Crystal record: Si2CSn (I-42d)

Si2CSn was modelled from Si2CGe (I-42d; itself made from SiC by substitution) by replacing Ge by Sn.

PBEsol: plane-wave DFT (VASP), gave the structure
MACE-MPA-0: machine-learned potential, relaxed for itself
r2SCAN+D3(BJ): meta-GGA DFT (VASP), relaxed for itself

Computing times, on virtual CPUs of a shared server
Method | k-points | One run
PBEsol (VASP) | 6×6×6 | 95 s on 1 CPU
r2SCAN+D3(BJ) (VASP) | 6×6×6 | 2.4 min on 1 CPU
MACE-MPA-0 | n/a | under 1 s on 1 CPU
One run is the wall time to compute the 8-atom cell from scratch, at fixed geometry with those k-points, plus any analysis of its bands, orbitals and charges, which differs between methods.

The formation energy's elemental references include diamond-cubic C.

The crystal is tetragonal (I-42d). Its primitive cell in POSCAR format:
Si2CSn
1.0
-4.8739 2.6169 -2.6169
-4.8739 -2.6169 2.6169
4.8739 2.6169 2.6169
C Si Sn
2 4 2
Direct
0.25 0.75 0.5
0.5 0.5 0
0.875 0.7745 0.3995
0.375 0.4755 0.6005
0.5245 0.125 0.8995
0.2255 0.625 0.1005
0.75 0.25 0.5
0 0 0

Property | PBEsol | MACE-MPA-0 | r2SCAN+D3(BJ)
Band gap (eV) | 0.00 | n/a | 0.28
Formation energy (eV/atom) | 0.293 | 0.329 | n/a
Volume per atom (Å³) | 16.69 | 17.06 | 16.76
Bulk modulus (GPa) | 114 | 88 | 119
Shear modulus (GPa) | 69 | 18 | 80
Debye temperature from elasticity (K) | 498 | 259 | 536

It has no band gap in PBEsol.

At 0 K, PBEsol finds no imaginary vibration at the zone centre. In PBEsol it is unstable against its elements.